Computed properties of Cd5SSe4 (R3m)

The starting structure is that of Zn5SSe4 (R3m), with Zn replaced by Cd.

Method
The geometry is from PBE (VASP, 450 eV cutoff) under symmetry constraints. Values from the machine-learned potential SevenNet-l3i5 follow a separate relaxation.

Computing times, on virtual CPUs of a shared server
Method | k-points | One run
PBE (VASP) | 7×7×7 | 6.9 min on 1 CPU
SevenNet-l3i5 | n/a | under 1 s on 1 CPU
One run is the wall time to compute the 10-atom cell from scratch, at fixed geometry with those k-points, plus any analysis of its bands, orbitals and charges, which differs between methods.

The formation energy's elemental references include the S8 molecule.

Structure
data_Cd5SSe4
_symmetry_space_group_name_H-M 'R3m'
_symmetry_Int_Tables_number 160
_cell_length_a 4.346
_cell_length_b 4.346
_cell_length_c 53.271
_cell_angle_alpha 90
_cell_angle_beta 90
_cell_angle_gamma 120
loop_
_atom_site_label
_atom_site_fract_x
_atom_site_fract_y
_atom_site_fract_z
S1 0 0 0.9496
Se1 0 0 0.5517
Se2 0 0 0.1507
Se3 0 0 0.7496
Se4 0 0 0.3486
Cd1 0 0 0.9979
Cd2 0 0 0.6021
Cd3 0 0 0.201
Cd4 0 0 0.8
Cd5 0 0 0.3989

Properties
Property | PBE | SevenNet-l3i5
Band gap (eV) | 0.52 | n/a
Formation energy (eV/atom) | −0.620 | −0.630
Volume per atom (Å³) | 29.05 | 29.16
Bulk modulus (GPa) | 47 | 46
Harmonic-mean electron mass (m_e) | 0.062 | n/a
Harmonic-mean hole mass (m_e) | 0.17 | n/a
Shear modulus (GPa) | 15 | 14
Highest TO phonon at Γ (cm⁻¹) | 261 | 251

In PBE the gap is direct; the valence edge is mainly Se p; the conduction edge is mainly Cd s and Se s. The force field Stillinger-Weber disagrees on the highest TO phonon at Γ, giving 358 cm⁻¹. Local-orbital RPBE in the program SIESTA disagrees on the band gap, giving 0.81 eV.

Stability
At 0 K, PBE finds no imaginary vibration at the zone centre.